Tetragonal Pb7SnTe8 from first principles

Pb7SnTe8 was built from Pb7SnS8 (P4/mmm; itself made from PbS by substitution) by replacing S by Te.

Method
Our DFT code relaxed the cell in r2SCAN, with our DFT code's soft PAW datasets, plane waves to 500 eV, Gaussian smearing of 0.02 eV. That geometry also served for the hybrid HSE06 (our DFT code). A copy was also relaxed with PBEsol (our DFT code).

Computing times, on virtual CPUs of a shared AMD EPYC server
Method | k-points | One run
r2SCAN (our DFT code) | 4×4×2 | 2.1 min on 2 CPUs
r2SCAN (VASP) | 4×4×2 | not given
PBEsol (our DFT code) | 4×4×2 | 46 s on 1 CPU
v2-sregTM (VASP) | 4×4×2 | not given
HSE06 (our DFT code) | 2×2×1 | 33 s on 2 CPUs
r2SCAN0 (our DFT code) | 2×2×1 | 55 s on 2 CPUs
One run is the wall time to compute the 16-atom cell from scratch, at fixed geometry with those k-points, plus any analysis of its bands, orbitals and charges, which differs between methods.

Spin-orbit coupling is left out of the properties listed below, though the crystal holds Pb and Te. A review of the runs doubts the band gap from r2SCAN0 (our DFT code), as the k-mesh, or the interpolation on it, may be too coarse.

Structure
The crystal is tetragonal (P4/mmm). Its primitive cell in POSCAR format:
Pb7SnTe8
1.0
6.5152 0 0
0 6.5152 0
0 0 13.0299
Te Sn Pb
8 1 7
Direct
0.5 0.5 0.7499
0 0 0.7536
0.5 0 0.5
0 0.5 0.5
0.5 0.5 0.2501
0 0 0.2464
0.5 0 0
0 0.5 0
0 0 0
0.5 0.5 0
0 0.5 0.7506
0.5 0 0.7506
0 0 0.5
0.5 0.5 0.5
0 0.5 0.2494
0.5 0 0.2494

Stability
The polar vibrations of monochalcogenides of Ge, Sn or Pb are sensitive to the pseudopotential, the basis and, with a narrow gap or none, the k-mesh. Under one functional, two programs can differ on them by tens of cm⁻¹, and even on whether the cell is stable, so a difference between methods needn't come from the functional. At 0 K, PBEsol finds no imaginary vibration at the zone centre, though the machine-learned potential PET-OMat-S finds it unstable, with imaginary vibration at the zone centre (down to 47i cm⁻¹).

Properties
Method | Band gap (eV) | Formation energy (eV/atom) | Volume per atom (Å³) | Bulk modulus (GPa)
r2SCAN | 0.61 | −0.475 | 34.57 | n/a
HSE06 | 0.79 | n/a | n/a | n/a
PBEsol | 0.25 | −0.359 | 33.13 | 45

In r2SCAN the gap is direct; the valence edge is mainly Te p and Sn s; the conduction edge is mainly Pb p, Sn p and Te s. r2SCAN0 typically makes a semiconductor's gap 0.7 eV too wide. The hybrid r2SCAN0 in our DFT code disagrees on the band gap, giving 1.59 eV. mBJ in the program VASP has no result, as it failed a test of convergence.